Magnetic moments of KCrO2F (P21/m)

The starting structure is that of KSeO2F (P21/m), with Se replaced by Cr.

VASP relaxed the atoms and the lattice in PBE+U, with PBE PAW potentials (O, F, K_sv, Cr_pv), a 520 eV cutoff, Gaussian smearing of 0.05 eV, U = 3.7 eV on Cr d and 6×3×3 k-points along the computed cell's own vectors. r2SCAN was run once at that geometry, with no U, from the same starting spins. Its potential for Cr has the 3p shell in the core. The spins are collinear and spin–orbit coupling is left out, so no moment has an orbital part. An atom's moment is the part within a sphere round it, so the atoms' moments needn't add up to the cell's. In a test, such moments on V to Ni lay typically 0.2 to 0.4 μB from measured ordered moments. In a test, a search of spin orders like the one below ended with antiparallel spins for three in four known antiferromagnets, and with parallel ones for seven in eight ferromagnets.

Computing times, on virtual CPUs of a shared Intel Xeon server
Method | k-points | Work | Runs | Total CPU time
PBE+U (VASP) | 6×3×3 | 1 cell of 10 atoms, relaxed | 9 | 3.1 h
r2SCAN (VASP) | 6×3×3 | 1 cell of 10 atoms, fixed geometry | 1 | 23 min
A total includes any relaxation, mostly from another method's geometry, and further runs for band edges, spin states, other properties or references, whose cells and meshes can differ.

A machine-learned potential finds that the relaxed structure, once disturbed, distorts and gains about 13 meV per atom or more. The atoms moved far, or the cell changed much in shape, as it relaxed. So its bonds may not be those of the starting structure. The PBE+U formation energy is against the pure elements, each relaxed by the same method but with no U on Cr. It includes the fitted corrections of Wang et al. (2021) that the Materials Project uses: −0.687 eV for each O, −0.462 eV for each F and −1.999 eV for each Cr. In a test on known compounds, such values lay typically 0.05 eV per atom from measured enthalpies, and over 0.18 in one case of ten. It doesn't show whether the crystal is stable against other compounds.

Property | Method and value
Net spin moment of the 10-atom cell | PBE+U gives 4.00 μB, r2SCAN gives 4.00 μB
Formation energy | PBE+U gives −2.064 eV/atom
Volume | PBE+U gives 19.36 Å³ per atom

In PBE+U the state given has parallel spins, and a gap at the computed k-points. Its spins started with sizes of 4 μB on Cr. The crystal was first relaxed from a start with parallel spins, and two other patterns of signs were then tried at that geometry. The first state is the one given. The nearest other had antiparallel spins that cancel, and lay within 1 meV per atom of Cr of it, above or below. So small a difference leaves the true order open. The relaxation kept the symmetry of the atoms and their starting spins. Any distortions of under 0.02 Å were then averaged out.

The crystal is monoclinic, P21/m (No. 11), with a = 3.808 Å, b = 6.828 Å, c = 7.666 Å, β = 103.8°. These and the sites are of the conventional cell, and the computed one has 10 atoms.

Element | Site | Position | Spin moment in PBE+U (μB) | Spin moment in r2SCAN (μB)
O | 4f | 0.3750, 0.0361, 0.7073 | −0.15 | −0.13
F | 2e | 0.0332, 3/4, 0.0352 | 0.02 | 0.03
K | 2e | 0.1373, 1/4, 0.3300 | 0.00 | 0.00
Cr | 2e | 0.4904, 3/4, 0.1960 | 2.18 | 2.07